Relaxed structures: NaCa2Nb3O10

In NaCa2Nb3O10, every Nb atom was replaced by V, Sb or Ta. Each began in the structure of NaCa2Nb3O10, and the atoms and the lattice relaxed within its symmetry.

NaCa2V3O10 (P4/mmm), held on the lattice of NaCa2Nb3O10, relaxed in PBE:
{"group": "P4/mmm", "cell": {"a": 3.918, "c": 15.034}, "sites": [["Ca", "2h", 0.5, 0.5, 0.1396], ["Na", "1d", 0.5, 0.5, 0.5], ["O", "2f", 0, 0.5, 0], ["O", "2g", 0, 0, 0.121], ["O", "2g", 0, 0, 0.3796], ["O", "4i", 0, 0.5, 0.2475], ["V", "1a", 0, 0, 0], ["V", "2g", 0, 0, 0.2695]]}
